Relaxed structures: MgZnSnGeO6

In MgZnSnGeO6, every Zn atom was replaced by Cu, Cd or Hg. Each began in the structure of MgZnSnGeO6, and the atoms and the lattice relaxed within its symmetry.

MgCdSnGeO6 (R3), relaxed in PBEsol (VASP):
{"group": "R3", "cell": {"a": 5.229, "c": 14.225}, "sites": [["Cd", "3a", 0, 0, 0.3728], ["Ge", "3a", 0, 0, 0.1546], ["Mg", "3a", 0, 0, 0.6424], ["O", "9b", 0.0038, 0.6004, 0.419], ["O", "9b", 0.0127, 0.3027, 0.2405], ["Sn", "3a", 0, 0, 0.8519]]}

MgCdSnGeO6 (R3), held on the lattice of MgZnSnGeO6, relaxed in PBEsol (VASP):
{"group": "R3", "cell": {"a": 5.137, "c": 13.874}, "sites": [["Cd", "3a", 0, 0, 0.6247], ["Ge", "3a", 0, 0, 0.8461], ["Mg", "3a", 0, 0, 0.3558], ["O", "9b", 0.0459, 0.3608, 0.426], ["O", "9b", 0.0737, 0.7358, 0.9165], ["Sn", "3a", 0, 0, 0.146]]}
